VSn4S4Se6 (P3m1)

The starting structure is that of SnSe2 (P-3m1), with 2/5 of the Se replaced by S and 1/5 of the Sn replaced by V in one ordered arrangement.

How was it computed?
Structure relaxed by rev-vdW-DF2 in the program VASP. Also run on that structure: MGGAC (VASP). Relaxed separately: r2SCAN+rVV10 (VASP).

Computing times, on virtual CPUs of a shared Intel Xeon server
Method | k-points | One run
rev-vdW-DF2 (VASP) | 10×10×1 | not given
r2SCAN+rVV10 (VASP) | 10×10×1 | not given
MGGAC (VASP) | 10×10×1 | not given
HSE06 (VASP) | 6×6×1 | not given
PBEsol+DMFT (w2dynamics) | 10×10×1 | 9.1 min on 8 CPUs
One run is the wall time to compute the 15-atom cell from scratch, at fixed geometry with those k-points, plus any analysis of its bands, orbitals and charges, which differs between methods. DMFT's k-points and times are for primitive cells, which can have fewer atoms, and one run covers its bands and all the iterations of its loop.

A machine-learned potential finds that this structure, once disturbed, distorts and gains at least 6 meV per atom. The formation energy's elemental references include the S8 molecule. MGGAC is a meta-GGA whose exchange comes from a model hole and depends on the kinetic energy density alone. The density of states is a broadened average over interpolated bands, and can be 20% or more from the value at the Fermi level itself. The spins were started parallel, and another order may lie lower.

Where are the atoms?
The crystal is trigonal (P3m1). Its primitive cell in POSCAR format:
VSn4S4Se6
1.0
3.7407 0 0
-1.8703 3.2395 0
0 0 29.4581
S V Se Sn
4 1 6 4
Direct
0.6667 0.3333 0.156
0.3333 0.6667 0.0653
0.3333 0.6667 0.2368
0.3333 0.6667 0.8608
0 0 0.196
0.6667 0.3333 0.3286
0.6667 0.3333 0.5415
0.3333 0.6667 0.44
0.6667 0.3333 0.7552
0.3333 0.6667 0.6528
0.6667 0.3333 0.9599
0 0 0.0153
0 0 0.3842
0 0 0.5971
0 0 0.8106

What does the calculation predict?
Property | Method and value
Formation energy (eV/atom) | rev-vdW-DF2 gives −0.433, r2SCAN+rVV10 gives −0.532
Spin moment per atom (μB) | rev-vdW-DF2 gives 0.07, r2SCAN+rVV10 gives 0.07, MGGAC gives 0.07
Volume per atom (Å³) | rev-vdW-DF2 gives 23.80, r2SCAN+rVV10 gives 23.99
Density of states within 0.4 eV of E_F (states/eV per atom) | rev-vdW-DF2 gives 0.31, r2SCAN+rVV10 gives 0.23, MGGAC gives 0.18

It has no band gap in rev-vdW-DF2, and the states at the Fermi level are mainly V d. Dynamical mean-field theory (PBEsol+DMFT in w2dynamics; U = 4.9 eV and J = 0.64 eV on V d; a static U of 3 eV on S p and 3 eV on Se p) describes the paramagnet at 600 K. Such results depend on U and J, and some true Mott insulators stay metals. The paramagnet is a metal whose quasiparticles are damped, so its mass enhancement is rough. It has a mass enhancement of 2.6 and unscreened d moments of up to 1.4 μB.